Relaxed structures: In3AlP4

A uniaxial stress strained In3AlP4 along [010]. Positive strain is tensile. Indices refer to the conventional cell of the ordered crystal (Amm2). On the cubic axes of the simpler crystal in which Al and In aren't told apart, [010] is of the type <110>. The atoms and the rest of the lattice relaxed, so that the only stress is the imposed one.

In3AlP4 (Amm2), -2% uniaxial strain along [010], relaxed in PBE (VASP):
{"group": "Amm2", "cell": {"a": 4.131, "b": 8.096, "c": 11.805}, "sites": [["Al", "2b", 0.5, 0, 0.5002], ["In", "2b", 0.5, 0, 0.0006], ["In", "4d", 0, 0.2482, 0.751], ["P", "2a", 0, 0, 0.1246], ["P", "2a", 0, 0, 0.6127], ["P", "4e", 0.5, 0.2388, 0.3799]]}

In3AlP4 (Amm2), -1% uniaxial strain along [010], relaxed in PBE (VASP):
{"group": "Amm2", "cell": {"a": 4.13, "b": 8.179, "c": 11.746}, "sites": [["Al", "2b", 0.5, 0, 0.5001], ["In", "2b", 0.5, 0, 0.9999], ["In", "4d", 0, 0.2486, 0.7506], ["P", "2a", 0, 0, 0.1248], ["P", "2a", 0, 0, 0.6133], ["P", "4e", 0.5, 0.2386, 0.3804]]}

In3AlP4 (Amm2), +1% uniaxial strain along [010], relaxed in PBE (VASP):
{"group": "Amm2", "cell": {"a": 4.129, "b": 8.344, "c": 11.625}, "sites": [["Al", "2b", 0.5, 0, 0.4999], ["In", "2b", 0.5, 0, 0.9986], ["In", "4d", 0, 0.2493, 0.7497], ["P", "2a", 0, 0, 0.1251], ["P", "2a", 0, 0, 0.6144], ["P", "4e", 0.5, 0.2383, 0.3813]]}

In3AlP4 (Amm2), +2% uniaxial strain along [010], relaxed in PBE (VASP):
{"group": "Amm2", "cell": {"a": 4.128, "b": 8.427, "c": 11.564}, "sites": [["Al", "2b", 0.5, 0, 0.4998], ["In", "2b", 0.5, 0, 0.998], ["In", "4d", 0, 0.2496, 0.7493], ["P", "2a", 0, 0, 0.1253], ["P", "2a", 0, 0, 0.6149], ["P", "4e", 0.5, 0.2382, 0.3817]]}

In3AlP4 (Amm2), +2% uniaxial strain along [010], other dimensions held, relaxed in PBE (VASP):
{"group": "Amm2", "cell": {"a": 4.129, "b": 8.427, "c": 11.686}, "sites": [["Al", "2b", 0.5, 0, 0.4996], ["In", "2b", 0.5, 0, 0.9982], ["In", "4d", 0, 0.2497, 0.7494], ["P", "2a", 0, 0, 0.1254], ["P", "2a", 0, 0, 0.6149], ["P", "4e", 0.5, 0.2384, 0.3816]]}
